Relaxed structures: Nb3Ge

In Nb3Ge, a fraction x of the Ge atoms was replaced by Ga. Every composition used one cell of 8 atoms with 2 of these sites, and the atoms and the lattice relaxed.

Nb6GaGe (Pm-3), relaxed in PBE (VASP):
{"group": "Pm-3", "cell": {"a": 5.17}, "sites": [["Ga", "1a", 0, 0, 0], ["Ge", "1b", 0.5, 0.5, 0.5], ["Nb", "6f", 0, 0.5, 0.2537]]}

Nb6GaGe (Pm-3), relaxed in LDA (GPAW):
{"group": "Pm-3", "cell": {"a": 5.069}, "sites": [["Ga", "1a", 0, 0, 0], ["Ge", "1b", 0.5, 0.5, 0.5], ["Nb", "6f", 0, 0.5, 0.2529]]}
